Relaxed structures: GaBiO4

In GaBiO4, every O atom was replaced by S or Se. Each began in the structure of GaBiO4, and the atoms and the lattice relaxed within its symmetry.

GaBiO4 (Cmmm), relaxed in r2SCAN (our DFT code):
{"group": "Cmmm", "cell": {"a": 6.554, "b": 6.685, "c": 3.218}, "sites": [["Bi", "2a", 0, 0, 0], ["Ga", "2c", 0, 0.5, 0.5], ["O", "4g", 0.1844, 0.5, 0], ["O", "4j", 0, 0.2054, 0.5]]}

GaBiO4 (Cmmm), relaxed in PBEsol+D3(BJ) (VASP):
{"group": "Cmmm", "cell": {"a": 6.556, "b": 6.681, "c": 3.23}, "sites": [["Bi", "2a", 0, 0, 0], ["Ga", "2c", 0, 0.5, 0.5], ["O", "4g", 0.182, 0.5, 0], ["O", "4j", 0, 0.207, 0.5]]}

GaBiO4 (Cmmm), relaxed in HISS (our DFT code):
{"group": "Cmmm", "cell": {"a": 6.479, "b": 6.622, "c": 3.17}, "sites": [["Bi", "2a", 0, 0, 0], ["Ga", "2c", 0, 0.5, 0.5], ["O", "4g", 0.1875, 0.5, 0], ["O", "4j", 0, 0.2027, 0.5]]}

GaBiO4 (Cmmm), relaxed in LDA (CP2K):
{"group": "Cmmm", "cell": {"a": 6.537, "b": 6.657, "c": 3.229}, "sites": [["Bi", "2a", 0, 0, 0], ["Ga", "2c", 0, 0.5, 0.5], ["O", "4g", 0.1812, 0.5, 0], ["O", "4j", 0, 0.2061, 0.5]]}

GaBiS4 (Cmmm), unstable to distortion according to a learned potential, relaxed in PBEsol+D3(BJ) (VASP):
{"group": "Cmmm", "cell": {"a": 8.067, "b": 8.148, "c": 4.027}, "sites": [["Bi", "2a", 0, 0, 0], ["Ga", "2c", 0, 0.5, 0.5], ["S", "4g", 0.1709, 0.5, 0], ["S", "4j", 0, 0.2135, 0.5]]}

GaBiS4 (Cmmm), unstable to distortion according to a learned potential, relaxed in HSE06 (our DFT code):
{"group": "Cmmm", "cell": {"a": 8.346, "b": 8.807, "c": 3.742}, "sites": [["Bi", "2a", 0, 0, 0], ["Ga", "2c", 0, 0.5, 0.5], ["S", "4g", 0.1792, 0.5, 0], ["S", "4j", 0, 0.2027, 0.5]]}

GaBiS4 (Cmmm), unstable to distortion according to a learned potential, relaxed in HISS (our DFT code) (doubtful: it relaxed to a cell whose proportions differ from the given one's by over 8%):
{"group": "Cmmm", "cell": {"a": 8.289, "b": 8.957, "c": 3.667}, "sites": [["Bi", "2a", 0, 0, 0], ["Ga", "2c", 0, 0.5, 0.5], ["S", "4g", 0.1793, 0.5, 0], ["S", "4j", 0, 0.1976, 0.5]]}

GaBiS4 (Cmmm), unstable to distortion according to a learned potential, relaxed in LDA (CP2K):
{"group": "Cmmm", "cell": {"a": 8.249, "b": 8.309, "c": 3.933}, "sites": [["Bi", "2a", 0, 0, 0], ["Ga", "2c", 0, 0.5, 0.5], ["S", "4g", 0.1735, 0.5, 0], ["S", "4j", 0, 0.2161, 0.5]]}

GaBiSe4 (Cmmm), unstable to distortion according to a learned potential, relaxed in PBEsol+D3(BJ) (VASP):
{"group": "Cmmm", "cell": {"a": 8.612, "b": 8.675, "c": 4.157}, "sites": [["Bi", "2a", 0, 0, 0], ["Ga", "2c", 0, 0.5, 0.5], ["Se", "4g", 0.1738, 0.5, 0], ["Se", "4j", 0, 0.2165, 0.5]]}

GaBiSe4 (Cmmm), unstable to distortion according to a learned potential, relaxed in HSE06 (our DFT code) (doubtful: it relaxed to a cell whose proportions differ from the given one's by over 8%):
{"group": "Cmmm", "cell": {"a": 8.575, "b": 8.582, "c": 4.356}, "sites": [["Bi", "2a", 0, 0, 0], ["Ga", "2c", 0, 0.5, 0.5], ["Se", "4g", 0.1681, 0.5, 0], ["Se", "4j", 0, 0.2108, 0.5]]}

GaBiSe4 (Cmmm), unstable to distortion according to a learned potential, relaxed in LDA (CP2K):
{"group": "Cmmm", "cell": {"a": 8.778, "b": 8.84, "c": 4.085}, "sites": [["Bi", "2a", 0, 0, 0], ["Ga", "2c", 0, 0.5, 0.5], ["Se", "4g", 0.1757, 0.5, 0], ["Se", "4j", 0, 0.2184, 0.5]]}
